Crystal record: CuAlOSe (Pmm2)

CuAlOSe was modelled from AgAlOSe (P2; itself made from CuO by substitution) by replacing Ag by Cu.

How was it computed?
PBE+D3(BJ): plane-wave DFT (VASP), gave the structure

Computing times, on virtual CPUs of a shared server
Method | k-points | One run
PBE+D3(BJ) (VASP) | 7×6×12 | 2.3 min on 1 CPU
One run is the wall time to compute the 4-atom cell from scratch, at fixed geometry with those k-points, plus any analysis of its bands, orbitals and charges, which differs between methods.

The cell's proportions changed by 29% as it relaxed. A machine-learned potential finds that this structure, once disturbed, distorts and gains at least 310 meV per atom. The density of states is a broadened average over interpolated bands, and can be 20% or more from the value at the Fermi level itself. In a related crystal, the density of states at E_F still moved on a denser k-mesh. The Fermi velocity is from interpolated bands, which at times puts it 10 to 20% too low.

Where are the atoms?
{"space_group": "Pmm2 (No. 25)", "abc_angstrom": [2.921, 4.02, 6.281], "angles": [90, 90, 90], "sites": [["O", "1d", 0.5, 0.5, 0.8707], ["Al", "1b", 0, 0.5, 0.0197], ["Se", "1d", 0.5, 0.5, 0.3994], ["Cu", "1c", 0.5, 0, 0.2102]]}

What does the calculation predict?
Formation energy (eV/atom): PBE+D3(BJ) gives −0.736
Volume per atom (Å³): PBE+D3(BJ) gives 18.44
Density of states at E_F (states/eV per atom): PBE+D3(BJ) gives 0.42
Mean Fermi velocity (10⁵ m/s): PBE+D3(BJ) gives 3.7

It has no band gap in PBE+D3(BJ).